Relaxed structures: BaPd2As2

Hydrostatic pressure was applied to BaPd2As2. The atoms and the lattice relaxed at each pressure.

BaPd2As2 (I4/mmm), relaxed in PBEsol (our DFT code):
{"group": "I4/mmm", "cell": {"a": 4.444, "c": 10.427}, "sites": [["As", "4e", 0, 0, 0.3698], ["Ba", "2a", 0, 0, 0], ["Pd", "4d", 0, 0.5, 0.25]]}

BaPd2As2 (I4/mmm), relaxed in LDA (VASP):
{"group": "I4/mmm", "cell": {"a": 4.414, "c": 10.329}, "sites": [["As", "4e", 0, 0, 0.3701], ["Ba", "2a", 0, 0, 0], ["Pd", "4d", 0, 0.5, 0.25]]}

BaPd2As2 (I4/mmm), relaxed in OFR2 (VASP):
{"group": "I4/mmm", "cell": {"a": 4.457, "c": 10.489}, "sites": [["As", "4e", 0, 0, 0.3696], ["Ba", "2a", 0, 0, 0], ["Pd", "4d", 0, 0.5, 0.25]]}

BaPd2As2 (I4/mmm), relaxed in HSE06 (our DFT code):
{"group": "I4/mmm", "cell": {"a": 4.508, "c": 10.281}, "sites": [["As", "4e", 0, 0, 0.3739], ["Ba", "2a", 0, 0, 0], ["Pd", "4d", 0, 0.5, 0.25]]}

BaPd2As2 (I4/mmm), relaxed in HSE12s (our DFT code):
{"group": "I4/mmm", "cell": {"a": 4.511, "c": 10.223}, "sites": [["As", "4e", 0, 0, 0.3749], ["Ba", "2a", 0, 0, 0], ["Pd", "4d", 0, 0.5, 0.25]]}

BaPd2As2 (I4/mmm), at 1.5 GPa, relaxed in PBEsol (our DFT code):
{"group": "I4/mmm", "cell": {"a": 4.423, "c": 10.331}, "sites": [["As", "4e", 0, 0, 0.3713], ["Ba", "2a", 0, 0, 0], ["Pd", "4d", 0, 0.5, 0.25]]}

BaPd2As2 (I4/mmm), at 1.5 GPa, relaxed in r2SCAN (our DFT code):
{"group": "I4/mmm", "cell": {"a": 4.476, "c": 10.434}, "sites": [["As", "4e", 0, 0, 0.3711], ["Ba", "2a", 0, 0, 0], ["Pd", "4d", 0, 0.5, 0.25]]}

BaPd2As2 (I4/mmm), at 1.5 GPa, relaxed in OFR2 (VASP):
{"group": "I4/mmm", "cell": {"a": 4.438, "c": 10.38}, "sites": [["As", "4e", 0, 0, 0.3712], ["Ba", "2a", 0, 0, 0], ["Pd", "4d", 0, 0.5, 0.25]]}

BaPd2As2 (I4/mmm), at 1.5 GPa, relaxed in HSE06 (our DFT code):
{"group": "I4/mmm", "cell": {"a": 4.483, "c": 10.216}, "sites": [["As", "4e", 0, 0, 0.3748], ["Ba", "2a", 0, 0, 0], ["Pd", "4d", 0, 0.5, 0.25]]}

BaPd2As2 (I4/mmm), at 3 GPa, relaxed in PBEsol (our DFT code):
{"group": "I4/mmm", "cell": {"a": 4.403, "c": 10.259}, "sites": [["As", "4e", 0, 0, 0.3724], ["Ba", "2a", 0, 0, 0], ["Pd", "4d", 0, 0.5, 0.25]]}

BaPd2As2 (I4/mmm), at 3 GPa, relaxed in OFR2 (VASP):
{"group": "I4/mmm", "cell": {"a": 4.418, "c": 10.305}, "sites": [["As", "4e", 0, 0, 0.3724], ["Ba", "2a", 0, 0, 0], ["Pd", "4d", 0, 0.5, 0.25]]}

BaPd2As2 (I4/mmm), at 3 GPa, relaxed in HSE06 (our DFT code):
{"group": "I4/mmm", "cell": {"a": 4.46, "c": 10.16}, "sites": [["As", "4e", 0, 0, 0.3754], ["Ba", "2a", 0, 0, 0], ["Pd", "4d", 0, 0.5, 0.25]]}

BaPd2As2 (I4/mmm), at 4.5 GPa, relaxed in PBEsol (our DFT code):
{"group": "I4/mmm", "cell": {"a": 4.383, "c": 10.201}, "sites": [["As", "4e", 0, 0, 0.3733], ["Ba", "2a", 0, 0, 0], ["Pd", "4d", 0, 0.5, 0.25]]}

BaPd2As2 (I4/mmm), at 4.5 GPa, relaxed in LDA (VASP):
{"group": "I4/mmm", "cell": {"a": 4.357, "c": 10.138}, "sites": [["As", "4e", 0, 0, 0.3732], ["Ba", "2a", 0, 0, 0], ["Pd", "4d", 0, 0.5, 0.25]]}

BaPd2As2 (I4/mmm), at 4.5 GPa, relaxed in r2SCAN (our DFT code):
{"group": "I4/mmm", "cell": {"a": 4.437, "c": 10.278}, "sites": [["As", "4e", 0, 0, 0.3733], ["Ba", "2a", 0, 0, 0], ["Pd", "4d", 0, 0.5, 0.25]]}

BaPd2As2 (I4/mmm), at 4.5 GPa, relaxed in OFR2 (VASP):
{"group": "I4/mmm", "cell": {"a": 4.398, "c": 10.243}, "sites": [["As", "4e", 0, 0, 0.3733], ["Ba", "2a", 0, 0, 0], ["Pd", "4d", 0, 0.5, 0.25]]}

BaPd2As2 (I4/mmm), at 4.5 GPa, relaxed in HSE06 (our DFT code):
{"group": "I4/mmm", "cell": {"a": 4.438, "c": 10.111}, "sites": [["As", "4e", 0, 0, 0.3758], ["Ba", "2a", 0, 0, 0], ["Pd", "4d", 0, 0.5, 0.25]]}

BaPd2As2 (I4/mmm), at 4.5 GPa, relaxed in HSE12s (our DFT code):
{"group": "I4/mmm", "cell": {"a": 4.441, "c": 10.071}, "sites": [["As", "4e", 0, 0, 0.3764], ["Ba", "2a", 0, 0, 0], ["Pd", "4d", 0, 0.5, 0.25]]}
